Relaxed structures: CSi9

One point defect at a time was put into CSi9: Si vacancy (site 5 of 5); C vacancy; Li interstitial. The perfect cell has 50 atoms. Its lattice was held, and the atoms relaxed.

A neutral Si vacancy (site 5 of 5) in CSi9 (I-4m2), 50-atom cell, relaxed in PBE:
49
Lattice="-7.4187 3.7093 0 3.7093 7.4187 0 -1.8547 5.564 -13.2061" pbc="T T T"
C -1.851 5.615 -13.204
C -5.568 9.223 -13.204
Si -7.419 9.273 -12.231
Si -3.715 9.257 -12.211
Si 0.032 9.273 -12.249
Si -3.741 12.983 -12.249
Si 0.006 12.999 -12.211
Si -3.709 7.419 -10.774
Si -7.371 11.131 -10.831
Si -3.714 11.141 -10.819
Si 0.004 11.115 -10.819
Si -3.757 14.835 -10.831
Si -5.625 7.418 -9.436
Si -1.794 7.42 -9.436
Si -5.541 11.139 -9.38
Si -1.855 11.128 -9.423
Si 1.831 11.117 -9.38
Si -1.861 5.586 -7.993
Si -5.558 9.251 -7.993
Si -1.881 9.264 -8.006
Si -1.828 12.992 -8.006
Si -5.564 12.983 -7.935
Si 0 5.564 -6.566
Si -3.702 6.049 -6.611
Si -3.717 8.788 -6.611
Si -0.046 9.408 -6.563
Si -3.663 12.848 -6.563
Si -3.655 3.994 -5.225
Si -7.134 7.363 -5.158
Si -0.284 7.475 -5.158
Si -3.763 10.843 -5.225
Si -1.72 3.745 -3.822
Si -5.074 7.413 -3.779
Si -2.345 7.424 -3.779
Si 1.72 7.383 -3.822
Si -1.855 11.128 -3.817
Si -1.855 1.855 -2.445
Si 1.862 5.54 -2.4
Si -5.553 5.577 -2.407
Si -1.862 5.588 -2.4
Si -1.866 9.26 -2.407
Si -0.009 1.894 -0.998
Si -3.711 5.477 -0.977
Si 0 5.564 -0.979
Si 0.009 9.234 -0.998
Si -3.708 9.36 -0.977
C -0.022 3.714 -0.011
C -3.709 7.419 -0.024
C 0.022 7.414 -0.011

A neutral C vacancy in CSi9 (I-4m2), 50-atom cell, relaxed in PBE:
{"group": "I-4", "cell": {"a": 8.294, "c": 26.412}, "sites": [["C", "8g", 0.0778, 0.7064, 0.4994], ["Si", "2c", 0, 0.5, 0.25], ["Si", "4e", 0, 0, 0.1985], ["Si", "4e", 0, 0, 0.408], ["Si", "4f", 0, 0.5, 0.0376], ["Si", "4f", 0, 0.5, 0.6425], ["Si", "8g", 0.0966, 0.193, 0.1423], ["Si", "8g", 0.0988, 0.7008, 0.9112], ["Si", "8g", 0.0992, 0.2033, 0.3561], ["Si", "8g", 0.1007, 0.2016, 0.7488], ["Si", "8g", 0.1021, 0.7034, 0.0891], ["Si", "8g", 0.1021, 0.6988, 0.6963], ["Si", "8g", 0.1045, 0.6966, 0.3043], ["Si", "8g", 0.1083, 0.1918, 0.5374], ["Si", "8g", 0.1183, 0.2392, 0.9641]]}

A neutral Li interstitial in CSi9 (I-4m2), 50-atom cell, relaxed in PBE:
51
Lattice="-7.4187 3.7093 0 3.7093 7.4187 0 -1.8547 5.564 -13.2061" pbc="T T T"
C -1.888 9.332 -13.203
C -5.584 12.888 -13.203
Si -7.469 9.252 -12.266
Si -0.002 12.968 -12.266
Si -3.76 9.267 -12.238
Si -0.027 9.255 -12.229
Si -3.712 12.953 -12.238
Si -3.731 7.398 -10.853
Si -3.741 14.822 -10.853
Si -7.459 11.098 -10.848
Si -3.736 11.11 -10.829
Si -0.013 11.122 -10.848
Si -5.591 7.401 -9.457
Si -1.886 7.404 -9.442
Si -5.601 11.113 -9.449
Si -1.871 11.107 -9.449
Si 1.833 11.106 -9.442
Si -1.881 5.546 -8.041
Si -5.586 9.256 -8.045
Si -1.882 9.26 -8.034
Si -5.59 12.96 -8.034
Si -1.886 12.964 -8.045
Si -0.023 5.538 -6.638
Si -3.74 5.555 -6.638
Si -3.737 9.262 -6.624
Si -0.027 9.255 -6.627
Si -3.734 12.958 -6.624
Si -3.701 3.699 -5.231
Si -0.026 3.688 -5.224
Si -3.737 7.404 -5.224
Si -0.062 7.393 -5.231
Si -3.736 11.11 -5.199
Si -1.866 3.704 -3.802
Si -5.591 7.401 -3.822
Si -1.897 7.388 -3.802
Si 1.779 7.401 -3.816
Si -1.832 11.11 -3.816
Si -1.895 1.864 -2.386
Si -1.881 5.546 -2.384
Si 1.819 5.519 -2.386
Si -5.581 5.573 -2.386
Si -1.868 9.228 -2.386
Li -3.736 11.11 -2.234
Si -3.734 5.5 -0.97
Si -0.029 5.592 -0.97
Si -0.027 9.255 -0.959
Si -0.029 2.008 -0.934
Si -3.733 9.084 -0.934
C -3.75 3.679 -0.014
C -0.012 7.413 -0.014
C 3.683 7.401 -0.035
